Relaxed structures: MgHgSi2P4

In MgHgSi2P4, every P atom was replaced by As or Sb. Each began in the structure of MgHgSi2P4, and the atoms and the lattice relaxed within its symmetry.

MgHgSi2P4 (I-4), relaxed in WC (SIESTA):
{"group": "I-4", "cell": {"a": 5.679, "c": 10.464}, "sites": [["Hg", "2d", 0, 0.5, 0.75], ["Mg", "2a", 0, 0, 0], ["P", "8g", 0.2089, 0.252, 0.3763], ["Si", "2b", 0, 0, 0.5], ["Si", "2c", 0, 0.5, 0.25]]}

MgHgSi2As4 (I-4), relaxed in PBEsol (VASP):
{"group": "I-4", "cell": {"a": 5.891, "c": 10.888}, "sites": [["As", "8g", 0.2135, 0.2534, 0.3771], ["Hg", "2d", 0, 0.5, 0.75], ["Mg", "2a", 0, 0, 0], ["Si", "2b", 0, 0, 0.5], ["Si", "2c", 0, 0.5, 0.25]]}

MgHgSi2As4 (I-4), relaxed in WC (SIESTA):
{"group": "I-4", "cell": {"a": 5.925, "c": 10.926}, "sites": [["As", "8g", 0.2141, 0.253, 0.3769], ["Hg", "2d", 0, 0.5, 0.75], ["Mg", "2a", 0, 0, 0], ["Si", "2b", 0, 0, 0.5], ["Si", "2c", 0, 0.5, 0.25]]}

MgHgSi2Sb4 (I-4), relaxed in WC (SIESTA):
{"group": "I-4", "cell": {"a": 6.356, "c": 12.013}, "sites": [["Hg", "2d", 0, 0.5, 0.75], ["Mg", "2a", 0, 0, 0], ["Sb", "8g", 0.2227, 0.2501, 0.3753], ["Si", "2b", 0, 0, 0.5], ["Si", "2c", 0, 0.5, 0.25]]}

MgHgSi2As4 (I-4), held on the lattice of MgHgSi2P4, relaxed in r2SCAN (VASP):
{"group": "I-4", "cell": {"a": 5.67, "c": 10.422}, "sites": [["As", "8g", 0.2145, 0.2561, 0.3786], ["Hg", "2d", 0, 0.5, 0.75], ["Mg", "2a", 0, 0, 0], ["Si", "2b", 0, 0, 0.5], ["Si", "2c", 0, 0.5, 0.25]]}

MgHgSi2As4 (I-4), held on the lattice of MgHgSi2P4, relaxed in PBEsol (VASP):
{"group": "I-4", "cell": {"a": 5.653, "c": 10.414}, "sites": [["As", "8g", 0.2162, 0.2553, 0.3782], ["Hg", "2d", 0, 0.5, 0.75], ["Mg", "2a", 0, 0, 0], ["Si", "2b", 0, 0, 0.5], ["Si", "2c", 0, 0.5, 0.25]]}

MgHgSi2As4 (I-4), held on the lattice of MgHgSi2P4, relaxed in WC (SIESTA):
{"group": "I-4", "cell": {"a": 5.679, "c": 10.465}, "sites": [["As", "8g", 0.2162, 0.2554, 0.3783], ["Hg", "2d", 0, 0.5, 0.75], ["Mg", "2a", 0, 0, 0], ["Si", "2b", 0, 0, 0.5], ["Si", "2c", 0, 0.5, 0.25]]}
